Relaxed structures: BaAgAs

Films of BaAgAs with (11-20) faces were cut to different thicknesses. Each has the bulk's composition, and bare surfaces. The in-plane lattice was held at the bulk's, and all atoms relaxed.

BaAgAs (P63/mmc), relaxed in r2SCAN (VASP):
{"group": "P6_3/mmc", "cell": {"a": 4.626, "c": 9.003}, "sites": [["Ag", "2d", "1/3", "2/3", 0.75], ["As", "2c", "1/3", "2/3", 0.25], ["Ba", "2a", 0, 0, 0]]}

The (11-20) surface of BaAgAs (P63/mmc), 4.5 Å film, relaxed in r2SCAN (VASP):
12
Lattice="9.0028 0 0 0 8.0124 0 0 0 15.2584" pbc="T T F"
Ba 0 4.006 6.541
Ba 4.501 4.006 6.541
Ag 2.251 1.023 6.575
As 6.752 1.508 6.616
As 2.251 6.504 6.616
Ag 6.752 6.989 6.575
As 2.251 2.498 8.642
As 6.752 5.514 8.642
Ba 0 0 8.718
Ba 4.501 0 8.718
Ag 6.752 2.983 8.683
Ag 2.251 5.029 8.683

The (11-20) surface of BaAgAs (P63/mmc), 4.5 Å film, relaxed in LDA (VASP):
12
Lattice="8.7727 0 0 0 7.8249 0 0 0 15.2584" pbc="T T F"
Ba 0 3.912 6.548
Ba 4.386 3.912 6.548
Ag 2.193 1.057 6.634
As 6.58 1.424 6.583
As 2.193 6.401 6.583
Ag 6.58 6.768 6.634
Ag 6.58 2.855 8.624
Ag 2.193 4.969 8.624
Ba 0 0 8.71
Ba 4.386 0 8.71
As 2.193 2.488 8.675
As 6.58 5.337 8.675

The (11-20) surface of BaAgAs (P63/mmc), 6.8 Å film, relaxed in r2SCAN (VASP):
18
Lattice="9.0028 0 0 0 8.0124 0 0 0 17.5168" pbc="T T F"
As 6.752 1.571 6.359
As 2.251 6.441 6.359
Ba 0 4.006 6.5
Ba 4.501 4.006 6.5
Ag 2.251 0.944 6.739
Ag 6.752 7.068 6.739
Ba 0 0 8.758
Ba 4.501 0 8.758
Ag 6.752 2.568 8.758
As 2.251 2.736 8.758
As 6.752 5.276 8.758
Ag 2.251 5.445 8.758
Ag 2.251 0.944 10.778
Ag 6.752 7.068 10.778
Ba 0 4.006 11.017
Ba 4.501 4.006 11.017
As 6.752 1.571 11.157
As 2.251 6.441 11.157

The (11-20) surface of BaAgAs (P63/mmc), 6.8 Å film, relaxed in LDA (VASP):
18
Lattice="8.7727 0 0 0 7.8249 0 0 0 17.5168" pbc="T T F"
As 6.58 1.49 6.406
As 2.193 6.335 6.406
Ba 0 3.912 6.526
Ba 4.386 3.912 6.526
Ag 2.193 0.99 6.786
Ag 6.58 6.834 6.786
Ba 0 0 8.758
Ba 4.386 0 8.758
Ag 6.58 2.505 8.758
As 2.193 2.72 8.758
As 6.58 5.105 8.758
Ag 2.193 5.32 8.758
Ag 2.193 0.99 10.73
Ag 6.58 6.834 10.73
Ba 0 3.912 10.991
Ba 4.386 3.912 10.991
As 6.58 1.49 11.111
As 2.193 6.335 11.111

The (11-20) surface of BaAgAs (P63/mmc), 9.0 Å film, relaxed in r2SCAN (VASP):
24
Lattice="9.0028 0 0 0 8.0124 0 0 0 19.7751" pbc="T T F"
As 6.752 1.558 6.447
As 2.251 6.455 6.447
Ba 0 4.006 6.461
Ba 4.501 4.006 6.461
Ag 2.251 0.961 6.665
Ag 6.752 7.052 6.665
As 2.251 2.699 8.616
As 6.752 5.313 8.616
Ba 0 0 8.751
Ba 4.501 0 8.751
Ag 6.752 2.619 8.815
Ag 2.251 5.394 8.815
Ag 2.251 1.388 10.96
Ba 0 4.006 11.024
Ba 4.501 4.006 11.024
Ag 6.752 6.625 10.96
As 6.752 1.307 11.159
As 2.251 6.705 11.159
Ag 6.752 3.045 13.11
Ag 2.251 4.967 13.11
Ba 0 0 13.314
Ba 4.501 0 13.314
As 2.251 2.448 13.328
As 6.752 5.564 13.328

The (11-20) surface of BaAgAs (P63/mmc), 9.0 Å film, relaxed in LDA (VASP):
24
Lattice="8.7727 0 0 0 7.8249 0 0 0 19.7751" pbc="T T F"
As 6.58 1.497 6.507
Ba 0 3.912 6.524
Ba 4.386 3.912 6.524
As 2.193 6.328 6.507
Ag 2.193 0.977 6.751
Ag 6.58 6.848 6.751
As 2.193 2.662 8.667
As 6.58 5.163 8.667
Ba 0 0 8.781
Ba 4.386 0 8.781
Ag 6.58 2.554 8.831
Ag 2.193 5.271 8.831
Ag 2.193 1.359 10.944
Ag 6.58 6.466 10.944
Ba 0 3.912 10.994
Ba 4.386 3.912 10.994
As 6.58 1.251 11.108
As 2.193 6.574 11.108
Ag 6.58 2.936 13.024
Ag 2.193 4.889 13.024
Ba 0 0 13.251
Ba 4.386 0 13.251
As 2.193 2.416 13.268
As 6.58 5.409 13.268
